Relaxed structures: Ta2Nb2Ru

In Ta2Nb2Ru, every Nb atom was replaced by Ti, Zr or Hf. Each began in the structure of Ta2Nb2Ru, and the atoms and the lattice relaxed within its symmetry.

Ta2Nb2Ru (I4/mmm), relaxed in PBEsol (our DFT code):
{"group": "I4/mmm", "cell": {"a": 3.197, "c": 16.262}, "sites": [["Nb", "4e", 0, 0, 0.2005], ["Ru", "2a", 0, 0, 0], ["Ta", "4e", 0, 0, 0.4034]]}

Ta2Nb2Ru (I4/mmm), relaxed in BLYP (VASP):
{"group": "I4/mmm", "cell": {"a": 3.281, "c": 16.673}, "sites": [["Nb", "4e", 0, 0, 0.2], ["Ru", "2a", 0, 0, 0], ["Ta", "4e", 0, 0, 0.4035]]}

Ta2Ti2Ru (I4/mmm), relaxed in PBEsol (our DFT code):
{"group": "I4/mmm", "cell": {"a": 3.134, "c": 16.485}, "sites": [["Ru", "2a", 0, 0, 0], ["Ta", "4e", 0, 0, 0.4038], ["Ti", "4e", 0, 0, 0.198]]}

Ta2Ti2Ru (I4/mmm), relaxed in BLYP (VASP):
{"group": "I4/mmm", "cell": {"a": 3.205, "c": 16.88}, "sites": [["Ru", "2a", 0, 0, 0], ["Ta", "4e", 0, 0, 0.4033], ["Ti", "4e", 0, 0, 0.1977]]}

Ta2Ti2Ru (I4/mmm), relaxed in r2SCAN (our DFT code):
{"group": "I4/mmm", "cell": {"a": 3.144, "c": 16.819}, "sites": [["Ru", "2a", 0, 0, 0], ["Ta", "4e", 0, 0, 0.4049], ["Ti", "4e", 0, 0, 0.197]]}

Ta2Zr2Ru (I4/mmm), relaxed in BLYP (VASP):
{"group": "I4/mmm", "cell": {"a": 3.189, "c": 19.708}, "sites": [["Ru", "2a", 0, 0, 0], ["Ta", "4e", 0, 0, 0.4179], ["Zr", "4e", 0, 0, 0.1875]]}

Ta2Zr2Ru (I4/mmm), relaxed in r2SCAN (our DFT code) (doubtful: it relaxed to a cell whose proportions differ from the given one's by over 8%):
{"group": "I4/mmm", "cell": {"a": 3.092, "c": 20.503}, "sites": [["Ru", "2a", 0, 0, 0], ["Ta", "4e", 0, 0, 0.421], ["Zr", "4e", 0, 0, 0.1803]]}

Ta2Hf2Ru (I4/mmm), relaxed in BLYP (VASP):
{"group": "I4/mmm", "cell": {"a": 3.209, "c": 19.002}, "sites": [["Hf", "4e", 0, 0, 0.1903], ["Ru", "2a", 0, 0, 0], ["Ta", "4e", 0, 0, 0.4149]]}

Ta2Hf2Ru (I4/mmm), relaxed in r2SCAN (our DFT code):
{"group": "I4/mmm", "cell": {"a": 3.128, "c": 19.162}, "sites": [["Hf", "4e", 0, 0, 0.1894], ["Ru", "2a", 0, 0, 0], ["Ta", "4e", 0, 0, 0.4167]]}

Ta2Zr2Ru (I4/mmm), held on the lattice of Ta2Nb2Ru, relaxed in PBEsol (our DFT code):
{"group": "I4/mmm", "cell": {"a": 3.197, "c": 16.262}, "sites": [["Ru", "2a", 0, 0, 0], ["Ta", "4e", 0, 0, 0.4092], ["Zr", "4e", 0, 0, 0.1962]]}

Ta2Zr2Ru (I4/mmm), held on the lattice of Ta2Nb2Ru, relaxed in BLYP (VASP):
{"group": "I4/mmm", "cell": {"a": 3.281, "c": 16.674}, "sites": [["Ru", "2a", 0, 0, 0], ["Ta", "4e", 0, 0, 0.4096], ["Zr", "4e", 0, 0, 0.1951]]}

Ta2Zr2Ru (I4/mmm), held on the lattice of Ta2Nb2Ru, relaxed in r2SCAN (our DFT code):
{"group": "I4/mmm", "cell": {"a": 3.215, "c": 16.417}, "sites": [["Ru", "2a", 0, 0, 0], ["Ta", "4e", 0, 0, 0.4098], ["Zr", "4e", 0, 0, 0.1957]]}
